Relaxed structures: TlInCl3

In TlInCl3, a fraction x of the Cl atoms was replaced by Br. Every composition used one cell of 10 atoms with 6 of these sites, and the atoms and the lattice relaxed.

Tl2In2BrCl5 (P1), relaxed in r2SCAN:
10
Lattice="3.7999 -2.3849 -6.297 -3.6806 -2.3211 -6.2483 0.006 4.592 -6.2374" pbc="T T T"
In 0.124 -0.005 -14.707
Cl -1.482 -2.87 -10.505
Cl -1.271 2.917 -10.346
Br 3.264 -0.358 -10.225
Tl -0.097 -0.058 -9.602
Cl 0.69 -1.935 -7.128
Cl 1.253 1.567 -7.083
Cl -2.02 0.31 -6.94
In 0.058 -0.053 -5.507
Tl 0.028 -0.016 -0.121

TlInBr2Cl (P1), relaxed in r2SCAN:
10
Lattice="3.9168 -2.2868 -6.5961 -3.7578 -2.4577 -6.4424 0.2259 4.6347 -6.4817" pbc="T T T"
In 0.299 -0.106 -15.371
Cl -1.497 -2.878 -10.879
Br 3.38 -0.14 -10.869
Br -1.073 3.006 -10.595
Tl 0.083 -0.168 -9.937
Br 1.444 1.617 -7.436
Br 0.775 -2.128 -7.321
Cl -1.934 0.25 -7.241
Tl -3.665 -2.375 -6.461
In 0.114 -0.017 -5.721

Tl2In2Br5Cl (P1), relaxed in r2SCAN:
10
Lattice="3.8858 -2.3592 -6.4544 -4.0223 -2.328 -6.5443 -0.0949 4.6242 -6.4781" pbc="T T T"
In -0.28 -0.055 -15.274
Br -1.836 -2.781 -10.85
Br 3.194 -0.239 -10.663
Br -1.612 2.942 -10.712
Tl -0.118 0.002 -9.912
Br 0.701 -2.03 -7.374
Br -2.237 0.37 -7.309
Cl 1.171 1.595 -7.328
Tl -0.043 4.544 -6.527
In -0.048 0.001 -5.73
